Relaxed structures: Ag2ZnSiSe2Te2

In Ag2ZnSiSe2Te2, every Si atom was replaced by Ge or Sn. Each began in the structure of Ag2ZnSiSe2Te2, and the atoms and the lattice relaxed within its symmetry.

Ag2ZnSiSe2Te2 (C2), relaxed in BEEF-vdW (VASP):
{"group": "C2", "cell": {"a": 14.218, "b": 5.94, "c": 5.891, "beta": 113.78}, "sites": [["Ag", "4c", 0.2491, 0.0002, 0.2811], ["Se", "4c", 0.1053, 0.2446, 0.3678], ["Si", "2b", 0, 0.0294, 0.5], ["Te", "4c", 0.1186, 0.7728, 0.8504], ["Zn", "2a", 0, 0.4988, 0]]}

Ag2ZnGeSe2Te2 (C2), relaxed in PBEsol (GPAW):
{"group": "C2", "cell": {"a": 13.703, "b": 5.877, "c": 5.865, "beta": 114.83}, "sites": [["Ag", "4c", 0.2491, 0.0018, 0.2794], ["Ge", "2b", 0, 0.0279, 0.5], ["Se", "4c", 0.113, 0.2559, 0.3639], ["Te", "4c", 0.124, 0.7621, 0.866], ["Zn", "2a", 0, 0.4959, 0]]}

Ag2ZnGeSe2Te2 (C2), relaxed in BEEF-vdW (VASP):
{"group": "C2", "cell": {"a": 14.279, "b": 6.02, "c": 5.993, "beta": 114.28}, "sites": [["Ag", "4c", 0.2486, 0.0033, 0.2795], ["Ge", "2b", 0, 0.0265, 0.5], ["Se", "4c", 0.1097, 0.2538, 0.3646], ["Te", "4c", 0.1218, 0.7639, 0.8625], ["Zn", "2a", 0, 0.4949, 0]]}

Ag2ZnSnSe2Te2 (C2), relaxed in PBEsol (GPAW):
{"group": "C2", "cell": {"a": 13.878, "b": 6.004, "c": 5.993, "beta": 115.35}, "sites": [["Ag", "4c", 0.2493, 0.0075, 0.2761], ["Se", "4c", 0.1187, 0.2679, 0.3592], ["Sn", "2b", 0, 0.0251, 0.5], ["Te", "4c", 0.1277, 0.7482, 0.8859], ["Zn", "2a", 0, 0.4912, 0]]}

Ag2ZnSnSe2Te2 (C2), relaxed in BEEF-vdW (VASP):
{"group": "C2", "cell": {"a": 14.46, "b": 6.159, "c": 6.135, "beta": 114.88}, "sites": [["Ag", "4c", 0.249, 0.0086, 0.2767], ["Se", "4c", 0.1151, 0.2658, 0.3588], ["Sn", "2b", 0, 0.0238, 0.5], ["Te", "4c", 0.1255, 0.7499, 0.8822], ["Zn", "2a", 0, 0.4909, 0]]}

Ag2ZnGeSe2Te2 (C2), held on the lattice of Ag2ZnSiSe2Te2, relaxed in r2SCAN (VASP):
{"group": "C2", "cell": {"a": 13.932, "b": 5.83, "c": 5.789, "beta": 113.85}, "sites": [["Ag", "4c", 0.2492, 0.9986, 0.2872], ["Ge", "2b", 0, 0.028, 0.5], ["Se", "4c", 0.1092, 0.2548, 0.3594], ["Te", "4c", 0.123, 0.7642, 0.8623], ["Zn", "2a", 0, 0.5002, 0]]}

Ag2ZnGeSe2Te2 (C2), held on the lattice of Ag2ZnSiSe2Te2, relaxed in PBEsol (GPAW):
{"group": "C2", "cell": {"a": 13.658, "b": 5.81, "c": 5.78, "beta": 114.36}, "sites": [["Ag", "4c", 0.2492, 0.9978, 0.2829], ["Ge", "2b", 0, 0.0292, 0.5], ["Se", "4c", 0.1124, 0.2567, 0.3597], ["Te", "4c", 0.1245, 0.7623, 0.8645], ["Zn", "2a", 0, 0.5005, 0]]}

Ag2ZnGeSe2Te2 (C2), held on the lattice of Ag2ZnSiSe2Te2, relaxed in BEEF-vdW (VASP):
{"group": "C2", "cell": {"a": 14.221, "b": 5.941, "c": 5.89, "beta": 113.77}, "sites": [["Ag", "4c", 0.249, 0.9982, 0.2842], ["Ge", "2b", 0, 0.0283, 0.5], ["Se", "4c", 0.1092, 0.2548, 0.3598], ["Te", "4c", 0.1225, 0.7641, 0.861], ["Zn", "2a", 0, 0.5008, 0]]}
